Relaxed structures: Hf9W4S

Biaxial strain was applied to Hf9W4S in the (0001) plane. Positive strain is tensile. Indices refer to the conventional cell of the ordered crystal (P63/mmc). The atoms and the rest of the lattice relaxed, so that the only stress is the imposed one.

Hf9W4S (P63/mmc), relaxed in PBEsol (VASP):
{"group": "P6_3/mmc", "cell": {"a": 8.584, "c": 8.49}, "sites": [["Hf", "6h", 0.0858, 0.5429, 0.75], ["Hf", "12k", 0.1968, 0.3937, 0.0515], ["S", "2c", "1/3", "2/3", 0.25], ["W", "2a", 0, 0, 0], ["W", "6h", 0.1109, 0.2217, 0.75]]}

Hf9W4S (P63/mmc), -2% biaxial strain in the (0001) plane, relaxed in PBEsol (VASP):
{"group": "P6_3/mmc", "cell": {"a": 8.412, "c": 8.661}, "sites": [["Hf", "6h", 0.0799, 0.5399, 0.75], ["Hf", "12k", 0.1985, 0.3969, 0.0483], ["S", "2c", "1/3", "2/3", 0.25], ["W", "2a", 0, 0, 0], ["W", "6h", 0.1105, 0.2209, 0.75]]}

Hf9W4S (P63/mmc), -1% biaxial strain in the (0001) plane, relaxed in PBEsol (VASP):
{"group": "P6_3/mmc", "cell": {"a": 8.498, "c": 8.571}, "sites": [["Hf", "6h", 0.0828, 0.5414, 0.75], ["Hf", "12k", 0.1976, 0.3952, 0.0499], ["S", "2c", "1/3", "2/3", 0.25], ["W", "2a", 0, 0, 0], ["W", "6h", 0.1107, 0.2213, 0.75]]}

Hf9W4S (P63/mmc), +1% biaxial strain in the (0001) plane, relaxed in PBEsol (VASP):
{"group": "P6_3/mmc", "cell": {"a": 8.67, "c": 8.42}, "sites": [["Hf", "6h", 0.0882, 0.5441, 0.75], ["Hf", "12k", 0.1962, 0.3923, 0.0528], ["S", "2c", "1/3", "2/3", 0.25], ["W", "2a", 0, 0, 0], ["W", "6h", 0.111, 0.2219, 0.75]]}

Hf9W4S (P63/mmc), +2% biaxial strain in the (0001) plane, relaxed in PBEsol (VASP):
{"group": "P6_3/mmc", "cell": {"a": 8.756, "c": 8.357}, "sites": [["Hf", "6h", 0.0902, 0.5451, 0.75], ["Hf", "12k", 0.1955, 0.391, 0.0539], ["S", "2c", "1/3", "2/3", 0.25], ["W", "2a", 0, 0, 0], ["W", "6h", 0.111, 0.222, 0.75]]}

Hf9W4S (P63/mmc), +2% biaxial strain in the (0001) plane, other dimensions held, relaxed in PBEsol (VASP):
{"group": "P6_3/mmc", "cell": {"a": 8.756, "c": 8.49}, "sites": [["Hf", "6h", 0.0912, 0.5456, 0.75], ["Hf", "12k", 0.1948, 0.3897, 0.0536], ["S", "2c", "1/3", "2/3", 0.25], ["W", "2a", 0, 0, 0], ["W", "6h", 0.1107, 0.2214, 0.75]]}
